Computed properties of Sr2PdPtGe6 (Amm2)

This crystal was modelled from SrPdGe3 (I4mm) by replacing 50% of the Pd by Pt in an ordered pattern.

We optimised the atoms and lattice with plane-wave PBEsol in our DFT code, keeping the symmetry. For comparison we relaxed it with the hybrid HSE06 (our DFT code), the machine-learned potential SevenNet-l3i5 and r2SCAN (our DFT code).

Computing times, on virtual CPUs of a shared AMD EPYC server
Method | k-points | One run
PBEsol (our DFT code) | 6×6×5 | 64 s on 1 CPU
OFR2 (VASP) | 6×6×5 | not given
r2SCAN (our DFT code) | 6×6×5 | 66 s on 1 CPU
HSE06 (our DFT code) | 6×6×5 | 90 s on 8 CPUs
SevenNet-l3i5 | n/a | under 1 s on 1 CPU
One run is the wall time to compute the 10-atom cell from scratch, at fixed geometry with those k-points, plus any analysis of its bands, orbitals and charges, which differs between methods.

HSE06 tends to make a metal's bands too wide and its moments too large, so a GGA is often nearer to measurement. The density of states is a broadened average over interpolated bands, and can be 20% or more from the value at the Fermi level itself. The k-mesh alone can make changes of about 3% in the density of states, so its trend here is hardly resolved.

data_Sr2PdPtGe6
_symmetry_space_group_name_H-M 'Amm2'
_symmetry_Int_Tables_number 38
_cell_length_a 6.309
_cell_length_b 6.351
_cell_length_c 10.106
_cell_angle_alpha 90
_cell_angle_beta 90
_cell_angle_gamma 90
loop_
_atom_site_label
_atom_site_fract_x
_atom_site_fract_y
_atom_site_fract_z
Ge1 0 0 0.4008
Ge2 0.5 0 0.9018
Ge3 0.2496 0.25 0.2544
Sr1 0 0 0.0002
Sr2 0.5 0 0.4995
Pt1 0.5 0 0.1453
Pd1 0 0 0.6445

At 0 K, PBEsol finds no imaginary vibration at the zone centre.

Property | PBEsol | HSE06 | SevenNet-l3i5 | r2SCAN
Formation energy (eV/atom) | −0.644 | −0.625 | −0.581 | −0.609
Volume per atom (Å³) | 20.25 | 20.61 | 21.34 | 20.66
Bulk modulus (GPa) | 85 | 83 | 69 | 84
Density of states within 0.4 eV of E_F (states/eV per atom) | 0.33 | 0.29 | n/a | 0.32
Shear modulus (GPa) | 35 | 35 | 17 | 35
Debye temperature from elasticity (K) | 266 | 265 | 186 | 266

It has no band gap in PBEsol. It has none in HSE06 either.